Computed properties of Mg2CdAg3 (P-3m1)

This crystal was built from MgAg (Pm-3m) by replacing 33.3% of the Mg by Cd in an ordered pattern.

VASP relaxed the cell in PBE, with PBE PAW potentials (Mg, Ag, Cd), a 450 eV cutoff, Gaussian smearing of 0.1 eV. A copy was also relaxed with the machine-learned potential PET-MAD-S 1.6.

Computing times, on virtual CPUs of a shared server
Method | k-points | One run
PBE (VASP) | 10×10×7 | 2.1 min on 1 CPU
r2SCAN+rVV10 (VASP) | 10×10×7 | 13 min on 2 CPUs
PET-MAD-S 1.6 | n/a | under 1 s on 1 CPU
One run is the wall time to compute the 6-atom cell from scratch, at fixed geometry with those k-points, plus any analysis of its bands, orbitals and charges, which differs between methods.

The plasma energy is the unscreened one, from the bands' slopes on the Fermi surface, which was sampled on a fine grid of its own, and not on the k-mesh. It is not the plasmon's energy, which is shifted by transitions between bands. Among metals that have been measured, Drude fits to optical data mostly come within 10% of such values for simple and noble metals. They are up to about 40% lower for transition metals and their compounds, and lower still for strongly correlated ones. The mean over directions is a root mean square. The product ρλ of resistivity and mean free path follows from the Fermi surface alone, which was sampled on a fine grid of its own, and not on the k-mesh. It assumes one mean free path λ for all electrons, and gives neither ρ nor λ by itself. The smaller it is, the less resistivity a thin film's or wire's surfaces add. As a guide to real films it is rough: among metals that have been measured, fits to resistivity against thickness match it for some, and are larger for most, at times tenfold. The mean over directions is a harmonic one.

The crystal is trigonal (P-3m1). Its primitive cell in JSON:
{"lattice_angstrom": [[3.3435, 0.0, 3.3435], [0.0, 3.3435, 3.3435], [-3.3548, -3.3548, 3.3548]], "species": ["Cd", "Mg", "Mg", "Ag", "Ag", "Ag"], "fractional": [[0.3333, 0.3333, 0.8333], [0.6667, 0.6667, 0.1546], [0.0, 0.0, 0.512], [0.0, 0.0, 0.0186], [0.3333, 0.3333, 0.3333], [0.6667, 0.6667, 0.6481]]}

Method | Formation energy (eV/atom) | Volume per atom (Å³) | Drude plasma energy (mean over directions), in eV | Resistivity times mean free path, ρλ (mean over directions), in 10⁻¹⁶ Ω m²
PBE | −0.200 | 18.75 | 7.74 | 10.37
PET-MAD-S 1.6 | −0.171 | 18.19 | n/a | n/a

It has no band gap in PBE.

At 0 K, PBE finds no imaginary vibration at the zone centre. Its PBE energy of mixing from MgAg and CdAg in the Pm-3m structure is −13 meV/atom.